Crystal record: CaMg3Cu3 (P63/m)

The starting structure is a calculated one from the Alexandria database (agm003214335).

We optimised the atoms and lattice with plane-wave r2SCAN in our DFT code, keeping the symmetry. For comparison we relaxed it with PBEsol (our DFT code), the machine-learned potential SevenNet-0 and r2SCAN+D3(BJ)-ATM (our DFT code).

Computing times, on virtual CPUs of a shared Intel Xeon server
Method | k-points | One run
r2SCAN (our DFT code) | 5×5×8 | 2.5 min on 1 CPU
r2SCAN (VASP) | 5×5×8 | not given
PBEsol (our DFT code) | 5×5×8 | 1.8 min on 1 CPU
r2SCAN+D3(BJ)-ATM (our DFT code) | 5×5×8 | 1.7 min on 1 CPU
HSE06 (our DFT code) | 5×5×8 | 90 s on 12 CPUs
HSE03 (our DFT code) | 5×5×8 | 95 s on 12 CPUs
SevenNet-0 | n/a | under 1 s on 1 CPU
One run is the wall time to compute the 14-atom cell from scratch, at fixed geometry with those k-points, plus any analysis of its bands, orbitals and charges, which differs between methods.

The density of states is a broadened average over interpolated bands, and can be 20% or more from the value at the Fermi level itself.

Property | Method and value
Formation energy (eV/atom) | r2SCAN gives −0.039, PBEsol gives −0.038, SevenNet-0 gives −0.061, r2SCAN+D3(BJ)-ATM gives −0.032
Volume per atom (Å³) | r2SCAN gives 19.34, PBEsol gives 19.05, SevenNet-0 gives 19.44, r2SCAN+D3(BJ)-ATM gives 18.87
Bulk modulus (GPa) | PBEsol gives 42, SevenNet-0 gives 34
Density of states within 0.4 eV of E_F (states/eV per atom) | r2SCAN gives 0.35, PBEsol gives 0.37, r2SCAN+D3(BJ)-ATM gives 0.35
Highest phonon at Γ (cm⁻¹) | PBEsol gives 276, SevenNet-0 gives 242

It has no band gap in r2SCAN. It has none in HSE06 or HSE03 either.

At 0 K, PBEsol finds no imaginary vibration at the zone centre.

{"space_group": "P63/m (No. 176)", "abc_angstrom": [8.583, 8.583, 4.244], "angles": [90, 90, 120], "sites": [["Mg", "6h", 0.2741, 0.0429, 0.25], ["Ca", "2c", 0.3333, 0.6667, 0.25], ["Cu", "6h", 0.5901, 0.0423, 0.25]]}